Relaxed structures: CoCu3Al6

Films of CoCu3Al6 with (11-20) faces were cut to different thicknesses. Each has the bulk's composition, and bare surfaces. The in-plane lattice was held at the bulk's, and all atoms relaxed.

The (11-20) surface of CoCu3Al6 (P3m1), 4.1 Å film, relaxed in r2SCAN:
20
Lattice="9.8414 0 0 0 7.0654 0 0 0 15.0373" pbc="T T F"
Al 5.641 1.165 6.405
Al 0.589 1.286 6.432
Al 7.397 3.514 6.537
Al 2.386 3.572 6.545
Cu 4.907 3.57 6.491
Cu 6.308 5.817 6.487
Cu 1.416 5.871 6.503
Al 3.882 5.885 6.566
Co -0.001 3.59 6.706
Al 8.783 5.766 6.658
Co -0.001 0.058 8.331
Al 8.783 2.234 8.379
Al 2.386 0.039 8.492
Cu 4.907 0.038 8.547
Cu 1.416 2.339 8.535
Al 3.882 2.352 8.471
Al 7.397 7.047 8.501
Cu 6.308 2.284 8.55
Al 5.641 4.698 8.632
Al 0.589 4.819 8.606

The (11-20) surface of CoCu3Al6 (P3m1), 4.1 Å film, relaxed in PBEsol:
20
Lattice="9.83 0 0 0 7.0563 0 0 0 15.0373" pbc="T T F"
Al 5.644 1.162 6.393
Al 0.579 1.29 6.41
Al 7.396 3.501 6.529
Al 2.388 3.565 6.538
Cu 4.909 3.569 6.497
Cu 6.297 5.801 6.487
Cu 1.409 5.861 6.509
Al 8.767 5.766 6.634
Al 3.873 5.881 6.561
Co 0.001 3.59 6.722
Co 0.001 0.062 8.315
Al 8.767 2.238 8.403
Al 2.388 0.037 8.499
Cu 4.909 0.041 8.54
Cu 1.409 2.333 8.529
Al 3.873 2.353 8.476
Al 7.396 7.029 8.508
Cu 6.297 2.273 8.55
Al 5.644 4.69 8.644
Al 0.579 4.818 8.627

The (11-20) surface of CoCu3Al6 (P3m1), 4.1 Å film, relaxed in r2SCAN+rVV10:
20
Lattice="9.8237 0 0 0 7.0501 0 0 0 15.0373" pbc="T T F"
Al 5.633 1.163 6.399
Al 0.583 1.282 6.425
Al 7.386 3.504 6.53
Al 2.385 3.561 6.541
Cu 4.901 3.564 6.497
Cu 6.295 5.803 6.492
Cu 1.412 5.857 6.508
Al 3.874 5.875 6.561
Co 0.001 3.584 6.707
Al 8.766 5.759 6.652
Co 0.001 0.059 8.33
Al 8.766 2.233 8.385
Al 2.385 0.036 8.496
Cu 4.901 0.039 8.541
Cu 1.412 2.332 8.529
Al 3.874 2.35 8.477
Cu 6.295 2.278 8.546
Al 7.386 7.029 8.507
Al 5.633 4.688 8.638
Al 0.583 4.807 8.612

The (11-20) surface of CoCu3Al6 (P3m1), 6.1 Å film, relaxed in r2SCAN:
30
Lattice="9.8414 0 0 0 7.0654 0 0 0 17.0746" pbc="T T F"
Al 5.615 1.165 6.359
Al 7.443 3.494 6.439
Al 0.432 1.238 6.49
Cu 4.933 3.545 6.516
Al 2.383 3.553 6.455
Al 3.879 5.864 6.497
Cu 6.323 5.863 6.504
Co 0.005 3.558 6.595
Al 8.807 5.793 6.618
Cu 1.413 5.884 6.563
Al 2.41 0.014 8.537
Al 7.429 0.046 8.537
Co 9.838 0.038 8.537
Cu 4.901 0.051 8.537
Cu 1.454 2.342 8.537
Cu 6.334 2.302 8.537
Al 3.885 2.383 8.537
Al 8.83 2.416 8.537
Al 0.534 4.702 8.537
Al 5.685 4.708 8.537
Co 0.005 3.558 10.48
Al 8.807 5.793 10.457
Cu 1.413 5.884 10.511
Al 0.432 1.238 10.584
Cu 4.933 3.545 10.559
Al 7.443 3.494 10.636
Al 2.383 3.553 10.619
Al 3.879 5.864 10.578
Cu 6.323 5.863 10.571
Al 5.615 1.165 10.716

The (11-20) surface of CoCu3Al6 (P3m1), 6.1 Å film, relaxed in PBEsol:
30
Lattice="9.83 0 0 0 7.0563 0 0 0 17.0746" pbc="T T F"
Al 5.611 1.166 6.35
Al 7.435 3.475 6.424
Al 0.426 1.232 6.481
Al 2.384 3.541 6.456
Cu 4.929 3.548 6.516
Al 3.868 5.862 6.503
Cu 6.314 5.851 6.498
Co 0.006 3.555 6.601
Al 8.792 5.782 6.623
Cu 1.406 5.879 6.559
Al 2.41 0.013 8.537
Co 9.828 0.041 8.537
Cu 4.906 0.056 8.537
Al 7.421 0.051 8.537
Cu 1.442 2.332 8.537
Cu 6.317 2.297 8.537
Al 3.874 2.386 8.537
Al 8.812 2.426 8.537
Al 0.559 4.701 8.537
Al 5.701 4.704 8.537
Co 0.006 3.555 10.474
Al 8.792 5.782 10.451
Cu 1.406 5.879 10.516
Al 0.426 1.232 10.593
Al 2.384 3.541 10.619
Cu 4.929 3.548 10.558
Al 3.868 5.862 10.572
Cu 6.314 5.851 10.577
Al 5.611 1.166 10.725
Al 7.435 3.475 10.65

The (11-20) surface of CoCu3Al6 (P3m1), 6.1 Å film, relaxed in r2SCAN+rVV10:
30
Lattice="9.8237 0 0 0 7.0501 0 0 0 17.0746" pbc="T T F"
Al 5.605 1.163 6.356
Al 7.43 3.482 6.437
Al 0.435 1.234 6.488
Al 2.381 3.542 6.454
Cu 4.925 3.539 6.52
Cu 6.311 5.849 6.508
Al 3.87 5.856 6.494
Co 0.006 3.551 6.596
Al 8.79 5.783 6.615
Cu 1.409 5.871 6.566
Al 2.407 0.013 8.537
Al 7.415 0.044 8.537
Co 9.821 0.038 8.537
Cu 4.894 0.053 8.537
Cu 1.449 2.337 8.537
Cu 6.321 2.296 8.537
Al 3.876 2.379 8.537
Al 8.813 2.41 8.537
Al 0.533 4.693 8.537
Al 5.674 4.699 8.537
Co 0.006 3.551 10.478
Al 8.79 5.783 10.459
Cu 1.409 5.871 10.508
Al 0.435 1.234 10.587
Al 2.381 3.542 10.62
Cu 4.925 3.539 10.555
Al 7.43 3.482 10.638
Cu 6.311 5.849 10.567
Al 3.87 5.856 10.581
Al 5.605 1.163 10.718

The (11-20) surface of CoCu3Al6 (P3m1), 8.1 Å film, relaxed in r2SCAN:
40
Lattice="9.8414 0 0 0 7.0654 0 0 0 19.1118" pbc="T T F"
Al 5.608 1.159 6.358
Al 7.447 3.463 6.434
Al 2.367 3.555 6.448
Al 0.439 1.269 6.507
Cu 4.928 3.539 6.482
Al 3.887 5.872 6.481
Cu 6.326 5.861 6.472
Co 0.004 3.565 6.622
Al 8.809 5.761 6.595
Cu 1.408 5.861 6.577
Co 0.002 0.014 8.502
Al 2.411 0.019 8.485
Al 7.443 0.026 8.464
Al 3.883 2.378 8.47
Al 8.83 2.399 8.541
Al 5.671 4.711 8.485
Cu 4.904 0.036 8.583
Cu 6.342 2.318 8.563
Cu 1.457 2.37 8.587
Al 0.454 4.703 8.592
Al 0.454 1.17 10.519
Cu 4.904 3.569 10.528
Cu 1.457 5.903 10.525
Cu 6.342 5.851 10.549
Al 5.671 1.178 10.627
Co 0.002 3.547 10.609
Al 2.411 3.552 10.627
Al 7.443 3.558 10.647
Al 3.883 5.911 10.642
Al 8.83 5.932 10.57
Co 0.004 0.032 12.49
Al 8.809 2.228 12.517
Cu 1.408 2.329 12.534
Cu 4.928 0.006 12.63
Al 3.887 2.339 12.631
Cu 6.326 2.329 12.64
Al 0.439 4.801 12.605
Al 2.367 0.023 12.664
Al 7.447 6.995 12.678
Al 5.608 4.692 12.754

The (11-20) surface of CoCu3Al6 (P3m1), 8.1 Å film, relaxed in PBEsol:
40
Lattice="9.83 0 0 0 7.0563 0 0 0 19.1118" pbc="T T F"
Al 5.602 1.157 6.346
Al 7.442 3.447 6.424
Al 2.369 3.547 6.448
Al 0.435 1.26 6.494
Cu 4.926 3.54 6.481
Cu 6.316 5.848 6.465
Al 3.875 5.869 6.479
Co 0.006 3.561 6.628
Al 8.795 5.755 6.59
Cu 1.401 5.856 6.577
Co 0.003 0.017 8.503
Al 2.411 0.015 8.492
Al 7.435 0.025 8.466
Al 3.874 2.38 8.475
Al 8.814 2.401 8.544
Al 5.674 4.706 8.486
Cu 4.906 0.039 8.58
Cu 6.328 2.313 8.557
Cu 1.448 2.364 8.58
Al 0.464 4.701 8.595
Al 0.464 1.173 10.517
Cu 4.906 3.567 10.532
Cu 1.448 5.892 10.532
Al 5.674 1.178 10.626
Co 0.003 3.545 10.609
Al 2.411 3.543 10.62
Al 7.435 3.554 10.646
Cu 6.328 5.841 10.554
Al 3.874 5.908 10.637
Al 8.814 5.929 10.568
Co 0.006 0.033 12.484
Al 8.795 2.226 12.522
Cu 1.401 2.328 12.534
Cu 4.926 0.012 12.631
Al 3.875 2.341 12.633
Cu 6.316 2.32 12.647
Al 0.435 4.788 12.618
Al 2.369 0.019 12.664
Al 7.442 6.976 12.688
Al 5.602 4.685 12.766

The (11-20) surface of CoCu3Al6 (P3m1), 8.1 Å film, relaxed in r2SCAN+rVV10:
40
Lattice="9.8237 0 0 0 7.0501 0 0 0 19.1118" pbc="T T F"
Al 5.598 1.157 6.357
Al 2.366 3.544 6.449
Al 7.434 3.453 6.433
Al 0.441 1.263 6.505
Cu 4.92 3.533 6.489
Cu 6.313 5.847 6.479
Al 3.878 5.862 6.48
Co 0.005 3.558 6.624
Cu 1.404 5.848 6.582
Al 8.792 5.752 6.594
Co 0.002 0.015 8.505
Al 2.407 0.018 8.488
Al 7.43 0.024 8.469
Al 3.875 2.374 8.474
Al 8.813 2.393 8.541
Al 5.66 4.701 8.489
Cu 4.896 0.037 8.582
Cu 6.33 2.313 8.562
Cu 1.452 2.364 8.587
Al 0.455 4.694 8.593
Al 0.455 1.169 10.519
Cu 4.896 3.562 10.529
Cu 6.33 5.838 10.55
Cu 1.452 5.889 10.525
Al 5.66 1.176 10.623
Co 0.002 3.54 10.607
Al 2.407 3.543 10.624
Al 7.43 3.549 10.643
Al 3.875 5.899 10.638
Al 8.813 5.919 10.571
Co 0.005 0.033 12.488
Al 8.792 2.227 12.517
Cu 1.404 2.323 12.53
Cu 4.92 0.008 12.623
Al 3.878 2.337 12.631
Cu 6.313 2.322 12.633
Al 0.441 4.788 12.607
Al 2.366 0.019 12.663
Al 7.434 6.978 12.679
Al 5.598 4.682 12.755
